Relaxed structures from a DFT study of interstitial Mo in InSe (R3m)

They can include metastable forms and reference structures, such as a clean host or a free molecule. Learned potentials proposed many of the starting structures, and made any amorphous part.

A periodic cell (In24MoSe24, charge +4), relaxed in r2SCAN+rVV10:
49
Lattice="-8.0384 2.3205 -8.4174 -2.0096 -8.1217 -8.4174 -10.048 1.1602 8.4174" pbc="T T T"
In -10.002 -5.798 -14.073
Se -10.036 -3.451 -12.856
Se -6.067 -5.88 -9.805
Se -10.074 -5.783 -9.766
Se -8.108 -2.331 -9.8
Se -12.19 -2.19 -9.669
In -16.046 -4.715 -8.463
In -12.126 -4.684 -8.505
In -8.03 -4.649 -8.537
In -20.03 -4.631 -8.446
In -9.976 -1.106 -8.424
In -14.07 -1.146 -7.996
In -3.989 -4.689 -5.788
In -6.061 -1.082 -5.829
In -8.027 -4.683 -5.742
In -12.073 -4.63 -5.694
In -16.077 -4.656 -5.648
In -10.071 -1.131 -5.581
In -12.031 2.241 -5.614
In -14.059 -1.149 -5.176
Se -10.044 -5.797 -4.471
Se -14.057 -5.804 -4.382
Se -7.892 -2.393 -4.367
Se -4.203 -2.39 -4.405
Se -6.012 1.122 -4.381
Se -5.984 -5.692 -4.321
Se -16.154 -2.382 -4.296
Se -11.965 -2.396 -4.275
Se -9.998 1.189 -4.33
Se -14.074 1.288 -4.275
Mo -5.985 -3.446 -2.694
Se -14.106 -1.188 -1.385
Se -16.056 2.392 -1.4
Se -12.017 -4.664 -1.341
Se -7.857 -4.546 -1.307
Se -5.999 -1.31 -1.298
Se -1.953 -1.153 -1.307
Se -10.122 -1.132 -1.342
Se -12.08 2.246 -1.336
In -14.098 -3.522 -0.172
In -16.122 0.033 -0.202
In -10.071 -3.425 -0.088
In -8.125 0.01 -0.105
In -12.167 -0.061 -0.018
In -3.916 0.005 -0.03
In -10.011 -3.495 2.729
In -8.025 -0.001 2.713
In -12.023 0.005 2.808
Se -10.012 -1.185 4.001

A periodic cell (In24MoSe24, charge +4, atomic moments summing to 3.3 μB), relaxed in r2SCAN+rVV10:
49
Lattice="-8.0384 2.3205 -8.4174 -2.0096 -8.1217 -8.4174 -10.048 1.1602 8.4174" pbc="T T T"
In -10.014 -5.791 -14.079
Se -10.048 -3.468 -12.835
Se -6.052 -5.866 -9.8
Se -10.073 -5.802 -9.782
Se -8.083 -2.335 -9.794
Se -12.184 -2.223 -9.604
In -8.041 -4.664 -8.553
In -16.038 -4.697 -8.47
In -12.097 -4.705 -8.475
In -9.973 -1.123 -8.445
In -14.082 -1.11 -8.023
In -8.062 -4.692 -5.767
In -3.964 -4.689 -5.799
In -6.018 -1.096 -5.812
In -16.061 -4.631 -5.657
In -12.063 -4.625 -5.661
In -10.118 -1.131 -5.603
In -12.06 2.202 -5.621
In -14.073 -1.139 -5.255
Se -14.061 -5.793 -4.366
Se -10.036 -5.79 -4.426
Se -5.999 -5.701 -4.378
Se -7.913 -2.385 -4.422
Se -4.122 -2.393 -4.425
Se -6.009 1.132 -4.417
Se -16.15 -2.37 -4.292
Se -11.987 -2.376 -4.26
Se -10.006 1.177 -4.34
Se -14.083 1.273 -4.241
Mo -5.999 -3.474 -2.824
Se -12.006 -4.668 -1.361
Se -14.084 -1.187 -1.375
Se -16.057 2.37 -1.365
Se -6.044 -1.272 -1.261
Se -1.975 -1.16 -1.307
Se -10.097 -1.138 -1.338
Se -12.06 2.269 -1.337
Se -7.884 -4.549 -1.227
In -14.07 -3.528 -0.174
In -16.099 0.011 -0.185
In -10.082 -3.423 -0.061
In -8.132 0.02 -0.06
In -12.014 -6.95 -0.043
In -12.132 -0.043 -0.04
In -3.951 0.003 -0.045
In -10.028 -3.488 2.751
In -11.984 0.041 2.785
In -8.036 -0.001 2.76
Se -10.033 -1.178 4.039

A periodic cell (In24MoSe24, charge +2, atomic moments summing to 1.8 μB), relaxed in r2SCAN+rVV10:
49
Lattice="-8.0384 2.3205 -8.4174 -2.0096 -8.1217 -8.4174 -10.048 1.1602 8.4174" pbc="T T T"
In -10.021 -5.801 -14.08
Se -10.049 -3.47 -12.831
Se -6.05 -5.878 -9.811
Se -10.081 -5.815 -9.791
Se -8.117 -2.331 -9.78
Se -12.177 -2.218 -9.683
In -8.043 -4.675 -8.561
In -16.044 -4.68 -8.461
In -12.092 -4.671 -8.497
In -10.033 -1.112 -8.424
In -14.014 -1.093 -8.048
In -8.021 -4.753 -5.79
In -3.99 -4.705 -5.787
In -6.045 -1.125 -5.812
In -16.07 -4.629 -5.658
In -12.044 -4.616 -5.693
In -10.056 -1.141 -5.592
In -12.043 2.28 -5.62
In -14.048 -1.14 -5.29
Se -14.046 -5.773 -4.381
Se -10.033 -5.799 -4.443
Se -7.902 -2.47 -4.432
Se -4.125 -2.395 -4.433
Se -6.01 1.112 -4.416
Se -10.015 1.179 -4.351
Se -5.983 -5.689 -4.326
Se -16.138 -2.358 -4.298
Se -11.976 -2.377 -4.276
Se -14.073 1.267 -4.271
Mo -6.019 -3.396 -2.757
Se -12 -4.663 -1.35
Se -14.096 -1.194 -1.362
Se -16.053 2.367 -1.361
Se -6.043 -1.257 -1.29
Se -10.116 -1.136 -1.325
Se -1.964 -1.146 -1.305
Se -12.071 2.267 -1.322
Se -7.885 -4.525 -1.209
In -14.082 -3.547 -0.156
In -16.124 0.003 -0.173
In -8.121 0.008 -0.062
In -12.007 -6.949 -0.027
In -10.078 -3.42 -0.042
In -12.15 -0.043 -0.009
In -3.965 -0.018 -0.027
In -8.037 -0.009 2.743
In -10.033 -3.487 2.754
In -12.015 0.036 2.806
Se -10.037 -1.172 4.039

A periodic cell (In24MoSe24, charge +2, atomic moments summing to 3.4 μB), relaxed in r2SCAN+rVV10:
49
Lattice="-8.0384 2.3205 -8.4174 -2.0096 -8.1217 -8.4174 -10.048 1.1602 8.4174" pbc="T T T"
In -10.015 -5.819 -14.069
Se -10.065 -3.485 -12.822
Se -6.039 -5.869 -9.816
Se -10.089 -5.786 -9.774
Se -8.087 -2.335 -9.791
Se -12.196 -2.204 -9.61
In -8.027 -4.676 -8.565
In -16.056 -4.688 -8.457
In -12.101 -4.671 -8.467
In -9.991 -1.112 -8.46
In -14.097 -1.085 -8.043
In -8.028 -4.736 -5.789
In -3.981 -4.727 -5.812
In -6.004 -1.106 -5.825
In -16.062 -4.636 -5.656
In -12.047 -4.624 -5.668
In -10.128 -1.131 -5.634
In -12.005 2.281 -5.62
In -14.075 -1.134 -5.286
Se -7.92 -2.402 -4.473
Se -4.112 -2.409 -4.457
Se -14.046 -5.798 -4.384
Se -10.02 -5.779 -4.422
Se -5.988 -5.719 -4.365
Se -5.994 1.11 -4.405
Se -16.146 -2.373 -4.286
Se -11.989 -2.371 -4.273
Se -9.98 1.126 -4.331
Se -14.055 1.265 -4.269
Mo -6.054 -3.449 -2.846
Se -14.078 -1.177 -1.382
Se -16.065 2.374 -1.365
Se -12.004 -4.666 -1.349
Se -10.073 -1.141 -1.307
Se -1.976 -1.147 -1.309
Se -12.064 2.285 -1.325
Se -7.92 -4.554 -1.204
Se -6.055 -1.245 -1.227
In -14.078 -3.529 -0.174
In -16.097 0.016 -0.185
In -12.022 -6.952 -0.022
In -10.092 -3.428 -0.024
In -12.118 -0.038 -0.038
In -8.097 0.04 -0.028
In -3.984 -0.004 -0.012
In -10.042 -3.495 2.772
In -12.006 0.022 2.77
In -8.027 -0.003 2.77
Se -10.043 -1.173 4.042

A periodic cell (In24MoSe24), relaxed in r2SCAN+rVV10:
49
Lattice="-8.0384 2.3205 -8.4174 -2.0096 -8.1217 -8.4174 -10.048 1.1602 8.4174" pbc="T T T"
In -10.125 -5.808 -14.131
Se -10.036 -3.509 -12.833
Se -12.031 -2.486 -10.236
Se -10.049 -5.818 -9.677
Se -6.021 -5.967 -9.591
Se -8.147 -2.264 -9.617
In -16.061 -4.577 -8.466
In -8.023 -4.647 -8.463
In -12.036 -4.54 -8.457
In -4.029 -4.684 -8.432
In -6.066 -1.156 -8.436
In -10.24 -1.063 -8.323
In -13.832 -1.03 -8.27
In -16.097 -4.585 -5.696
In -12.047 -4.561 -5.654
In -8.069 -4.648 -5.694
In -18.062 -1.212 -5.687
In -4.041 -4.697 -5.64
In -6.107 -1.133 -5.648
In -14.11 -1.172 -5.484
In -10.066 -1.147 -5.544
In -12.08 2.295 -5.511
Se -6.064 1.214 -4.455
Se -10.068 -5.81 -4.41
Se -6.082 -5.78 -4.361
Se -14.071 -5.734 -4.439
Se -8.056 -2.364 -4.365
Se -4.017 -2.299 -4.387
Se -16.135 -2.354 -4.278
Se -12.056 -2.325 -4.259
Se -10.022 1.178 -4.276
Se -14.09 1.161 -4.229
Se -1.87 -1.091 -1.89
Se -6.137 -1.065 -1.848
Mo -4.009 -2.314 -1.677
Se -12.042 -4.64 -1.291
Se -14.096 -1.184 -1.259
Se -16.075 2.34 -1.269
Se -12.035 2.329 -1.257
Se -7.86 -4.538 -1.217
Se -10.026 -1.159 -1.24
In -7.911 -0.064 -0.053
In -0.125 -0.061 -0.106
In -9.988 -3.52 -0.042
In -12.066 -0.008 -0.014
In -4.028 -0.263 0.132
In -11.999 0.043 2.768
In -7.954 -0.019 2.753
Se -9.991 -1.188 3.959

A periodic cell (In24MoSe24, atomic moments summing to 1.6 μB), relaxed in r2SCAN+rVV10:
49
Lattice="-8.0384 2.3205 -8.4174 -2.0096 -8.1217 -8.4174 -10.048 1.1602 8.4174" pbc="T T T"
In -10.08 -5.826 -14.128
Se -10.013 -3.519 -12.844
Se -12.031 -2.648 -10.165
Se -10.056 -5.84 -9.655
Se -6.028 -5.713 -9.7
Se -8.174 -2.223 -9.63
In -16.076 -4.586 -8.48
In -12.062 -4.623 -8.409
In -8.078 -4.571 -8.445
In -13.844 -1.193 -8.362
In -6.089 -1.155 -8.432
In -10.287 -1.154 -8.292
In -16.098 -4.592 -5.709
In -8.043 -4.641 -5.664
In -12.047 2.26 -5.667
In -4.021 -4.714 -5.646
In -12.04 -4.614 -5.623
In -14.084 -1.262 -5.58
In -6.09 -1.149 -5.642
In -10.005 -1.237 -5.529
Se -6.051 -5.856 -4.416
Se -14.094 -5.755 -4.432
Se -10.035 -5.818 -4.373
Se -4.022 -2.336 -4.379
Se -14.039 1.115 -4.382
Se -10.036 1.155 -4.366
Se -6.034 1.194 -4.439
Se -12.049 -2.36 -4.265
Se -7.973 -2.382 -4.271
Se -16.131 -2.347 -4.31
Mo -4.008 -2.408 -1.666
Se -1.969 -0.936 -1.707
Se -6.03 -0.861 -1.579
Se -12.035 -4.619 -1.285
Se -7.913 -4.565 -1.271
Se -10.064 -1.158 -1.275
Se -14.103 -1.145 -1.267
Se -16.078 2.325 -1.297
Se -12.058 2.303 -1.259
In -0.053 -0.024 -0.08
In -14.046 -3.457 -0.014
In -9.986 -3.494 -0.041
In -8.036 -0.057 0.008
In -12.084 -0.008 -0.006
In -4.016 0.09 -0.035
In -10.024 -3.496 2.737
In -12.013 0.022 2.78
In -8.005 -0.025 2.791
Se -10.027 -1.182 4.039

A periodic cell (In24MoSe24, charge -2), relaxed in r2SCAN+rVV10:
49
Lattice="-8.0384 2.3205 -8.4174 -2.0096 -8.1217 -8.4174 -10.048 1.1602 8.4174" pbc="T T T"
In -10.125 -5.852 -14.102
Se -10.054 -3.548 -12.801
Se -12.055 -2.501 -10.146
Se -6.045 -5.921 -9.593
Se -10.05 -5.798 -9.636
Se -8.17 -2.187 -9.52
In -8.033 -4.608 -8.472
In -4.057 -4.675 -8.42
In -16.078 -4.575 -8.433
In -11.985 -4.506 -8.371
In -6.031 -1.129 -8.4
In -13.83 -1.009 -8.301
In -10.325 -0.932 -8.283
In -8.085 -4.774 -5.715
In -16.093 -4.584 -5.671
In -4.05 -4.739 -5.633
In -12.004 -4.556 -5.578
In -18.08 -1.188 -5.611
In -6.069 -1.167 -5.618
In -14.096 -1.158 -5.502
In -10.091 -1.169 -5.521
In -11.99 2.249 -5.534
Se -14.064 -5.762 -4.455
Se -8.06 -2.441 -4.459
Se -3.965 -2.335 -4.43
Se -6.042 1.193 -4.429
Se -10.058 -5.79 -4.293
Se -6.08 -5.806 -4.336
Se -16.119 -2.356 -4.258
Se -14.093 1.17 -4.266
Se -12.078 -2.315 -4.19
Se -9.96 1.113 -4.181
Se -6.209 -1.329 -2.15
Se -1.966 -0.961 -1.865
Mo -4.049 -2.27 -1.722
Se -12.022 -4.612 -1.206
Se -7.9 -4.546 -1.166
Se -14.038 -1.144 -1.208
Se -9.844 -1.106 -1.16
Se -16.096 2.358 -1.227
Se -12.009 2.357 -1.172
In -0.212 -0.064 -0.071
In -9.971 -3.441 0.026
In -11.924 -0.013 -0.007
In -7.502 -0.026 0.013
In -4.448 -0.236 0.154
In -11.932 -0.015 2.77
In -8.119 -0.023 2.779
Se -10.073 -1.247 4.165

A periodic cell (In24MoSe24, charge -4), relaxed in r2SCAN+rVV10:
49
Lattice="-8.0384 2.3205 -8.4174 -2.0096 -8.1217 -8.4174 -10.048 1.1602 8.4174" pbc="T T T"
In -10.028 -5.797 -14.016
Se -9.874 -3.615 -12.555
Se -6.083 -5.824 -9.825
Se -8.073 -2.351 -9.834
Se -10.147 -5.865 -9.683
Se -12.118 -2.392 -9.626
In -10.002 -1.242 -8.488
In -16.142 -4.772 -8.428
In -12.192 -4.765 -8.404
In -8.117 -4.678 -8.395
In -8.043 2.319 -8.394
In -14.114 -1.196 -8.345
Mo -4.258 -2.446 -6.697
In -6.677 -3.841 -6.152
In -16.066 -4.765 -5.655
In -9.929 -1.242 -5.722
In -11.978 -4.754 -5.65
In -14.04 -1.152 -5.562
In -3.75 -4.685 -5.365
In -5.921 -0.878 -5.349
Se -9.849 -5.697 -4.608
Se -16.13 -2.357 -4.554
Se -11.964 -2.373 -4.504
Se -10.089 1.123 -4.486
Se -14.061 1.254 -4.503
Se -5.983 -5.836 -4.355
Se -14.024 -5.779 -4.321
Se -8.025 -2.265 -4.327
Se -6.035 1.4 -4.122
Se -4.093 -2.353 -3.869
Se -14.108 -1.182 -2.255
Se -12.135 -4.69 -1.298
Se -10.203 -1.183 -1.289
Se -12.148 2.218 -1.295
Se -16.149 2.285 -1.293
Se -8.108 -4.676 -1.168
Se -6.117 -1.191 -1.209
Se -2.015 -1.177 -1.227
In -14.172 -3.131 -0.295
In -15.827 -0.261 -0.312
In -12.587 -0.282 -0.181
In -4.06 0.063 -0.078
In -10.206 -3.47 -0.011
In -8.211 -0.068 0.01
In -4.02 0.116 2.685
In -10.153 -3.428 2.765
In -8.094 0.111 2.767
In -12.211 -0.093 2.933
Se -10.005 -1.152 4.097

A periodic cell (In24MoSe24, charge -3, atomic moments summing to 0.8 μB), relaxed in r2SCAN+rVV10:
49
Lattice="-8.0384 2.3205 -8.4174 -2.0096 -8.1217 -8.4174 -10.048 1.1602 8.4174" pbc="T T T"
In -10.045 -5.802 -14.048
Se -9.871 -3.604 -12.606
Se -6.061 -5.795 -9.827
Se -8.063 -2.341 -9.801
Se -10.127 -5.845 -9.696
Se -12.1 -2.377 -9.667
In -16.145 -4.713 -8.492
In -10.013 -1.221 -8.483
In -2.017 -8.106 -8.417
In -12.161 -4.731 -8.412
In -8.1 -4.676 -8.425
Mo -4.262 -2.394 -6.628
In -6.718 -3.894 -6.139
In -16.049 -4.799 -5.72
In -11.951 -4.748 -5.656
In -14.047 -1.167 -5.662
In -9.987 -1.241 -5.713
In -3.814 -4.654 -5.276
In -6.083 -0.995 -5.239
Se -9.875 -5.719 -4.536
Se -16.06 -2.419 -4.545
Se -12.022 -2.369 -4.497
Se -10.075 1.119 -4.468
Se -14.035 1.202 -4.509
Se -14.014 -5.87 -4.422
Se -6.01 -5.849 -4.324
Se -8.133 -2.362 -4.29
Se -6.028 1.368 -4.205
Se -4.073 -2.247 -3.854
Se -14.13 -1.167 -2.179
Se -12.155 -4.649 -1.278
Se -16.153 2.293 -1.307
Se -12.131 2.252 -1.31
Se -8.116 -4.644 -1.244
Se -2.019 -1.165 -1.236
Se -10.241 -1.14 -1.236
Se -6.128 -1.141 -1.221
In -14.181 -3.104 -0.255
In -15.85 -0.219 -0.26
In -12.611 -0.178 -0.173
In -4.053 0.084 -0.078
In -10.183 -3.462 -0.027
In -6.074 -3.495 -0.015
In -8.213 -0.032 0.025
In -4.006 0.094 2.692
In -10.066 -3.498 2.753
In -8.048 0.115 2.78
In -12.06 -0.231 2.972
Se -9.914 -1.238 4.125

A periodic cell (In24MoSe24, charge -1, atomic moments summing to 0.8 μB), relaxed in r2SCAN+rVV10:
49
Lattice="-8.0384 2.3205 -8.4174 -2.0096 -8.1217 -8.4174 -10.048 1.1602 8.4174" pbc="T T T"
In -10.128 -5.814 -14.156
Se -10.037 -3.513 -12.847
Se -12.024 -2.543 -10.151
Se -10.061 -5.821 -9.668
Se -6.022 -5.941 -9.585
Se -8.137 -2.262 -9.617
In -16.052 -4.559 -8.476
In -8.033 -4.638 -8.468
In -4.037 -4.682 -8.418
In -12.029 -4.538 -8.433
In -6.071 -1.159 -8.424
In -10.243 -1.081 -8.326
In -13.809 -1.038 -8.346
In -16.104 -4.591 -5.71
In -12.047 -4.58 -5.65
In -8.066 -4.648 -5.696
In -4.055 -4.691 -5.624
In -14.119 -1.19 -5.557
In -10.041 -1.195 -5.56
In -6.099 -1.154 -5.633
In -12.109 2.334 -5.53
Se -14.084 -5.741 -4.451
Se -6.067 1.209 -4.465
Se -10.061 -5.816 -4.394
Se -4.018 -2.305 -4.363
Se -6.089 -5.758 -4.327
Se -16.138 -2.359 -4.297
Se -8.031 -2.387 -4.333
Se -12.073 -2.328 -4.282
Se -14.096 1.132 -4.255
Se -10.039 1.166 -4.326
Se -1.812 -1.043 -1.905
Se -6.171 -1.01 -1.762
Mo -3.941 -2.268 -1.657
Se -12.038 -4.622 -1.278
Se -7.873 -4.54 -1.251
Se -16.055 2.336 -1.257
Se -14.104 -1.186 -1.245
Se -10.025 -1.143 -1.228
Se -12.034 2.319 -1.237
In -9.973 -3.507 -0.054
In -0.125 -0.058 -0.125
In -7.898 -0.05 -0.028
In -12.07 -0.014 -0.013
In -4.046 -0.237 0.129
In -10.028 -3.535 2.714
In -12.022 0.027 2.768
In -7.969 -0.024 2.758
Se -10.005 -1.198 3.956

A periodic cell (In24MoSe24, charge -1, atomic moments summing to 2.4 μB), relaxed in r2SCAN+rVV10:
49
Lattice="-8.0384 2.3205 -8.4174 -2.0096 -8.1217 -8.4174 -10.048 1.1602 8.4174" pbc="T T T"
In -10.108 -5.857 -14.155
Se -10.031 -3.519 -12.919
Se -11.923 -2.616 -10.19
Se -10.051 -5.808 -9.656
Se -6.054 -5.797 -9.742
Se -8.152 -2.284 -9.691
In -4.056 -4.683 -8.476
In -12.096 -4.619 -8.471
In -6.132 -1.158 -8.468
In -10.343 -1.077 -8.533
In -16.017 -4.616 -8.436
In -8.034 -4.602 -8.446
In -13.317 -0.813 -8.174
In -4.087 -4.762 -5.694
In -8.005 -4.68 -5.66
In -12.085 -4.564 -5.673
In -9.937 -1.259 -5.703
In -6.125 -1.187 -5.68
In -16.11 -4.605 -5.647
In -14.14 -1.188 -5.542
Se -10.084 -5.803 -4.454
Se -10.095 1.134 -4.472
Se -14.083 -5.769 -4.38
Se -4.128 -2.419 -4.351
Se -6.067 1.152 -4.445
Se -16.17 -2.369 -4.257
Se -12.023 -2.315 -4.346
Se -14.038 1.204 -4.338
Se -6.033 -5.636 -4.133
Se -7.825 -2.506 -4.14
Mo -5.937 -3.472 -2.433
Se -6.154 -0.95 -1.612
Se -1.945 -1.101 -1.479
Se -7.998 -4.662 -1.375
Se -12.01 -4.593 -1.275
Se -14.124 -1.167 -1.265
Se -10.116 -1.125 -1.268
Se -12.068 2.233 -1.262
Se -16.033 2.333 -1.288
In -9.941 -3.451 -0.051
In -4.042 -0.107 -0.148
In -8.055 -0.038 -0.026
In -12.14 -0.049 0.06
In -10.002 -3.511 2.729
In -4.042 0.088 2.703
In -7.996 -0.034 2.764
In -12.06 -0.006 2.87
Se -10.025 -1.198 4.034
In -10.056 1.158 8.323

A periodic cell (In24MoSe24, charge +1, atomic moments summing to 0.9 μB), relaxed in r2SCAN+rVV10:
49
Lattice="-8.0384 2.3205 -8.4174 -2.0096 -8.1217 -8.4174 -10.048 1.1602 8.4174" pbc="T T T"
In -10.026 -5.804 -14.108
Se -10.017 -3.487 -12.834
Se -12.039 -2.306 -9.896
Se -6.033 -5.817 -9.76
Se -10.069 -5.801 -9.716
Se -8.097 -2.322 -9.733
In -16.049 -4.609 -8.496
In -12.111 -4.622 -8.501
In -8.031 -4.647 -8.498
In -10.092 -1.156 -8.412
In -14.089 -1.167 -8.259
In -6.049 -1.148 -5.75
In -8 -4.728 -5.72
In -4 -4.698 -5.709
In -16.054 -4.624 -5.691
In -12.067 -4.621 -5.699
In -10.009 -1.163 -5.572
In -12.037 2.324 -5.601
In -14.025 -1.154 -5.466
Se -10.055 -5.82 -4.47
Se -14.055 -5.771 -4.363
Se -4.139 -2.403 -4.352
Se -6.003 1.147 -4.439
Se -10.009 1.185 -4.358
Se -7.885 -2.47 -4.326
Se -12.013 -2.361 -4.309
Se -16.074 -2.336 -4.344
Se -14.062 1.199 -4.319
Se -5.986 -5.694 -4.246
Mo -6.021 -3.373 -2.534
Se -8.125 -4.667 -1.549
Se -6.006 -1.033 -1.484
Se -12.026 -4.64 -1.311
Se -14.078 -1.182 -1.311
Se -2.001 -1.154 -1.269
Se -10.109 -1.139 -1.281
Se -16.062 2.343 -1.338
Se -12.075 2.257 -1.307
In -14.072 -3.516 -0.077
In -10.012 -3.468 -0.055
In -16.112 0.004 -0.114
In -8.062 -0.024 -0.063
In -12.029 -6.956 -0.047
In -12.13 -0.029 0.04
In -4.011 0.009 -0.016
In -10.012 -3.492 2.742
In -8.038 -0.043 2.734
In -12.047 0.011 2.862
Se -10.032 -1.188 4.055

A periodic cell (In24MoSe24, charge +1, atomic moments summing to 2.6 μB), relaxed in r2SCAN+rVV10:
49
Lattice="-8.0384 2.3205 -8.4174 -2.0096 -8.1217 -8.4174 -10.048 1.1602 8.4174" pbc="T T T"
In -10.036 -5.831 -14.077
Se -10.06 -3.492 -12.836
Se -6.048 -5.913 -9.809
Se -10.092 -5.787 -9.783
Se -8.127 -2.334 -9.759
Se -12.193 -2.208 -9.705
In -8.023 -4.692 -8.562
In -16.055 -4.677 -8.458
In -12.097 -4.64 -8.492
In -10.072 -1.068 -8.453
In -13.99 -1.028 -8.059
In -7.979 -4.819 -5.787
In -4.036 -4.768 -5.781
In -6.046 -1.144 -5.811
In -16.071 -4.638 -5.659
In -12.039 -4.607 -5.692
In -10.06 -1.138 -5.632
In -14.042 -1.121 -5.309
Se -7.907 -2.506 -4.463
Se -14.04 -5.785 -4.402
Se -10.036 -5.802 -4.448
Se -4.127 -2.412 -4.449
Se -6.004 1.097 -4.419
Se -16.133 -2.369 -4.302
Se -11.976 -2.368 -4.288
Se -9.995 1.122 -4.347
Se -14.022 1.279 -4.311
Se -5.985 -5.605 -4.194
Mo -6.075 -3.357 -2.774
Se -14.095 -1.194 -1.357
Se -1.922 -1.135 -1.38
Se -16.056 2.364 -1.354
Se -12.009 -4.653 -1.327
Se -6.086 -1.229 -1.301
Se -10.1 -1.137 -1.31
Se -12.07 2.278 -1.315
Se -7.901 -4.527 -1.165
In -16.128 0.001 -0.17
In -14.116 -3.559 -0.149
In -12.026 -6.956 -0.028
In -10.081 -3.42 -0.019
In -3.971 -0.103 -0.005
In -12.136 -0.041 -0.017
In -8.103 0.034 -0.049
In -8.016 -0.024 2.749
In -10.039 -3.498 2.77
In -12.025 0.01 2.795
In -3.917 0.104 2.799
Se -10.035 -1.179 4.038

A periodic cell (In24MoSe24, charge +1, atomic moments summing to 4 μB), relaxed in r2SCAN+rVV10:
49
Lattice="-8.0384 2.3205 -8.4174 -2.0096 -8.1217 -8.4174 -10.048 1.1602 8.4174" pbc="T T T"
In -10.043 -5.817 -14.063
Se -10.081 -3.48 -12.815
Se -6.028 -5.851 -9.799
Se -10.081 -5.812 -9.777
Se -8.074 -2.327 -9.776
Se -12.172 -2.264 -9.629
In -8.035 -4.674 -8.566
In -10.029 -1.125 -8.472
In -16.07 -4.688 -8.424
In -12.072 -4.688 -8.441
In -14.073 -1.133 -8.084
In -8.049 -4.709 -5.795
In -3.992 -4.678 -5.789
In -6.005 -1.099 -5.82
In -12.049 -4.663 -5.651
In -10.117 -1.138 -5.668
In -16.064 -4.653 -5.63
In -11.99 2.311 -5.63
In -14.064 -1.151 -5.328
Se -7.958 -2.372 -4.505
Se -14.048 -5.798 -4.353
Se -10.006 -5.794 -4.408
Se -6.008 -5.687 -4.375
Se -4.107 -2.366 -4.441
Se -6.019 1.119 -4.393
Se -16.145 -2.363 -4.298
Se -11.987 -2.38 -4.297
Se -9.997 1.114 -4.33
Se -14.044 1.248 -4.306
Mo -6.077 -3.44 -2.853
Se -14.039 -1.152 -1.365
Se -12.02 -4.664 -1.326
Se -10.049 -1.179 -1.34
Se -1.974 -1.15 -1.335
Se -12.067 2.329 -1.323
Se -16.069 2.372 -1.349
Se -7.952 -4.584 -1.184
Se -6.045 -1.264 -1.231
In -14.073 -3.498 -0.15
In -16.076 0.017 -0.173
In -12.043 -6.961 -0.019
In -10.084 -3.448 -0.005
In -12.042 0.002 -0.048
In -8.093 0.011 -0.038
In -3.978 -0.015 -0.02
In -10.059 -3.477 2.785
In -12.018 0.028 2.755
In -8.034 -0.008 2.76
Se -10.038 -1.157 4.052

A periodic cell (In24MoSe24, charge +3, atomic moments summing to 2.6 μB), relaxed in r2SCAN+rVV10:
49
Lattice="-8.0384 2.3205 -8.4174 -2.0096 -8.1217 -8.4174 -10.048 1.1602 8.4174" pbc="T T T"
In -10.007 -5.789 -14.079
Se -10.047 -3.461 -12.828
Se -6.052 -5.868 -9.805
Se -10.073 -5.804 -9.782
Se -8.087 -2.335 -9.796
Se -12.19 -2.217 -9.6
In -16.048 -4.704 -8.465
In -12.1 -4.71 -8.471
In -8.04 -4.663 -8.549
In -9.97 -1.125 -8.439
In -14.096 -1.115 -8.02
In -8.054 -4.693 -5.773
In -3.958 -4.687 -5.806
In -6.017 -1.087 -5.819
In -16.062 -4.63 -5.659
In -12.056 -4.622 -5.669
In -10.115 -1.129 -5.604
In -12.056 2.199 -5.624
In -14.077 -1.144 -5.258
Se -14.054 -5.792 -4.372
Se -10.029 -5.788 -4.429
Se -5.99 -5.699 -4.378
Se -7.907 -2.383 -4.422
Se -4.125 -2.39 -4.428
Se -6.002 1.131 -4.405
Se -16.152 -2.37 -4.282
Se -11.985 -2.374 -4.264
Se -10.003 1.179 -4.338
Se -14.078 1.271 -4.245
Mo -5.998 -3.471 -2.822
Se -12.009 -4.668 -1.368
Se -14.092 -1.189 -1.385
Se -16.064 2.372 -1.373
Se -6.043 -1.279 -1.257
Se -1.974 -1.159 -1.296
Se -10.106 -1.14 -1.334
Se -12.065 2.266 -1.335
Se -7.886 -4.552 -1.239
In -14.071 -3.529 -0.173
In -16.102 0.014 -0.182
In -10.088 -3.429 -0.058
In -8.137 0.018 -0.054
In -12.005 -6.943 -0.027
In -12.146 -0.048 -0.034
In -3.949 0.009 -0.039
In -10.025 -3.491 2.746
In -11.985 0.039 2.781
In -8.03 -0.001 2.753
Se -10.03 -1.176 4.034

A periodic cell (In24MoSe24, charge -1, atomic moments summing to 0.7 μB), relaxed in r2SCAN+rVV10:
49
Lattice="-8.0384 2.3205 -8.4174 -2.0096 -8.1217 -8.4174 -10.048 1.1602 8.4174" pbc="T T T"
In -10.033 -5.804 -14.073
Se -10.065 -3.514 -12.774
Se -6.072 -5.853 -9.797
Se -8.063 -2.317 -9.763
Se -10.04 -5.793 -9.698
Se -12.073 -2.33 -9.682
In -7.993 -4.615 -8.462
In -16.088 -4.71 -8.436
In -12.059 -4.657 -8.432
In -10.038 -1.176 -8.448
In -16.079 -4.693 -5.656
In -12.042 -4.641 -5.652
In -7.967 -4.59 -5.683
In -14.093 -1.175 -5.658
In -10.02 -1.165 -5.67
In -5.902 -1.212 -5.574
In -4.072 -4.602 -5.528
Se -10.003 -5.767 -4.413
Se -16.126 -2.323 -4.437
Se -12.043 -2.309 -4.411
Se -8.031 -2.301 -4.372
Se -14.065 1.159 -4.41
Se -10.052 1.158 -4.411
Se -6.041 1.16 -4.363
Se -6.068 -5.843 -4.325
Se -14.036 -5.737 -4.319
Se -3.979 -2.328 -4.041
Se -14.034 -1.187 -1.639
Se -12.039 2.374 -1.359
Se -12.062 -4.683 -1.323
Se -6.046 -1.177 -1.275
Se -2.006 -1.162 -1.266
Se -10.026 -1.142 -1.331
Se -16.091 2.296 -1.307
Se -8.097 -4.656 -1.243
In -14.119 -3.458 -0.169
In -12.107 0.027 -0.164
In -15.984 -0.103 -0.129
In -6.069 -3.506 -0.017
In -10.13 -3.441 -0.017
In -8.052 0.008 -0.021
In -4.032 0.001 -0.033
In -18.064 3.471 -0.018
Mo -13.982 -1.209 1.363
In -4.023 0.011 2.748
In -10.133 -3.431 2.765
In -8.038 0.026 2.759
In -12.102 0.031 2.903
Se -10.01 -1.127 4.068
